Relaxed structures: BiSb3Se4Te2

In a sheet of BiSb3Se4Te2, one Se atom in 8 (site 4 of 4) was replaced by Br or I. All runs used one cell of 20 atoms, in which the atoms and the in-plane lattice relaxed.

A sheet of BiSb3Se4Te2, relaxed in PBEsol (VASP):
20
Lattice="-8.2004 0 0 4.1002 -7.1122 0 0 0 20.2057" pbc="T T F"
Se -2.05 -6.014 6.503
Se 2.05 -6.014 6.503
Se -4.1 -2.289 6.522
Se 0 -2.289 6.522
Sb -6.15 -1.163 8.009
Sb -2.05 -1.163 8.009
Bi -4.1 -4.758 8.089
Bi 0 -4.758 8.089
Te -4.1 -0.034 10.131
Te 0 -0.034 10.131
Te -6.15 -3.525 10.163
Te -2.05 -3.525 10.163
Sb -2.05 -5.911 12.111
Sb 2.05 -5.911 12.111
Sb -4.1 -2.383 12.251
Sb 0 -2.383 12.251
Se -4.1 -4.744 13.659
Se 0 -4.744 13.659
Se -6.15 -1.185 13.69
Se -2.05 -1.185 13.69

A sheet of BiSb3Se4Te2, relaxed in LAK (VASP):
20
Lattice="-8.3547 0 0 4.1774 -7.6528 0 0 0 20.2057" pbc="T T F"
Se -4.177 -2.422 6.25
Se 0 -2.422 6.25
Se -2.089 -6.575 6.404
Se 2.089 -6.575 6.404
Sb -6.266 -1.268 7.566
Sb -2.089 -1.268 7.566
Bi -4.177 -5.303 8.153
Bi 0 -5.303 8.153
Te -4.177 -7.59 10.112
Te 0 -7.59 10.112
Te -2.089 -3.876 10.124
Te 2.089 -3.876 10.124
Sb -2.089 -6.12 11.959
Sb 2.089 -6.12 11.959
Sb -4.177 -2.497 12.754
Sb 0 -2.497 12.754
Se -4.177 -4.962 13.674
Se 0 -4.962 13.674
Se -6.266 -1.476 14.134
Se -2.089 -1.476 14.134

Br substituting for Se (site 4 of 4) in a sheet of BiSb3Se4Te2, 1 in 8, spin-polarized, relaxed in PBEsol (VASP):
20
Lattice="-8.4058 0 0 4.2029 -7.2001 0 0 0 20.2057" pbc="T T F"
Br 2.101 -6.019 6.437
Se -2.101 -6.052 6.59
Se -4.164 -2.318 6.623
Se -0.039 -2.318 6.623
Sb -6.304 -1.184 7.95
Sb -2.101 -1.289 8.128
Bi -4.154 -4.774 8.184
Bi -0.049 -4.774 8.184
Te -2.101 -3.556 10.084
Te -4.221 -0.041 10.119
Te 0.018 -0.041 10.119
Te -6.304 -3.55 10.15
Sb 2.101 -5.998 11.958
Sb -2.101 -6.045 12.156
Sb -4.208 -2.403 12.296
Sb 0.005 -2.403 12.296
Se -4.176 -4.803 13.555
Se -0.027 -4.803 13.555
Se -2.101 -1.234 13.594
Se -6.304 -1.195 13.657

I substituting for Se (site 4 of 4) in a sheet of BiSb3Se4Te2, 1 in 8, spin-polarized, relaxed in PBEsol (VASP):
20
Lattice="-8.434 0 0 4.217 -7.2062 0 0 0 20.2057" pbc="T T F"
I 2.109 -6.016 6.206
Se -2.109 -6.048 6.608
Se -4.178 -2.324 6.64
Se -0.039 -2.324 6.64
Sb -6.326 -1.183 7.949
Sb -2.109 -1.307 8.139
Bi -4.152 -4.768 8.212
Bi -0.065 -4.768 8.212
Te -2.109 -3.551 10.125
Te -4.235 -0.042 10.125
Te 0.018 -0.042 10.125
Te -6.326 -3.551 10.158
Sb 2.109 -6.008 11.954
Sb -2.109 -6.055 12.169
Sb -4.222 -2.407 12.31
Sb 0.005 -2.407 12.31
Se -4.188 -4.811 13.556
Se -0.029 -4.811 13.556
Se -2.109 -1.241 13.595
Se -6.326 -1.194 13.67
